Crystal record: HfTaNb2N4 (P4mm)

The starting structure is that of NbN (Fm-3m), with 1/4 of the Nb replaced by Hf and 1/4 of the Nb replaced by Ta in one ordered arrangement.

Structure relaxed by r2SCAN in our DFT code. Relaxed separately: PBEsol (our DFT code), the machine-learned potential PET-OMat-S and PBE (VASP).

Computing times, on virtual CPUs of a shared Intel Xeon (Granite Rapids) server
Method | k-points | One run
r2SCAN (our DFT code) | 11×11×4 | 2 min on 1 CPU
r2SCAN (VASP) | 11×11×4 | not given
PBEsol (our DFT code) | 11×11×4 | 85 s on 1 CPU
PBE (VASP) | 11×11×4 | not given
r2SCAN+SOC (our DFT code) | 11×11×4 | 11 min on 1 CPU
PET-OMat-S | n/a | under 1 s on 1 CPU
One run is the wall time to compute the 8-atom cell from scratch, at fixed geometry with those k-points, plus any analysis of its bands, orbitals and charges, which differs between methods.

The density of states is a broadened average over interpolated bands, and can be 20% or more from the value at the Fermi level itself.

Property | r2SCAN | PBEsol | PET-OMat-S | PBE
Formation energy (eV/atom) | −1.294 | −1.322 | −1.175 | −1.166
Volume per atom (Å³) | 10.93 | 10.72 | 11.14 | 11.02
Bulk modulus (GPa) | n/a | 321 | 287 | n/a
Density of states at E_F (states/eV per atom) | 0.39 | 0.39 | n/a | 0.40
Shear modulus (GPa) | n/a | 141 | 108 | n/a
Debye temperature from elasticity (K) | n/a | 525 | 464 | n/a
Highest phonon at Γ (cm⁻¹) | n/a | 587 | 578 | n/a

It has no band gap in r2SCAN.

At 0 K, PBEsol finds an imaginary vibration in a supercell of 144 atoms, which may only come from too few k-points.

data_HfTaNb2N4
_symmetry_space_group_name_H-M 'P4mm'
_symmetry_Int_Tables_number 99
_cell_length_a 3.102
_cell_length_b 3.102
_cell_length_c 9.086
_cell_angle_alpha 90
_cell_angle_beta 90
_cell_angle_gamma 90
loop_
_atom_site_label
_atom_site_fract_x
_atom_site_fract_y
_atom_site_fract_z
N1 0 0 0.987
N2 0.5 0.5 0.7644
N3 0 0 0.4843
N4 0.5 0.5 0.2638
Nb1 0 0 0.7428
Nb2 0.5 0.5 0.0138
Hf1 0.5 0.5 0.5125
Ta1 0 0 0.2313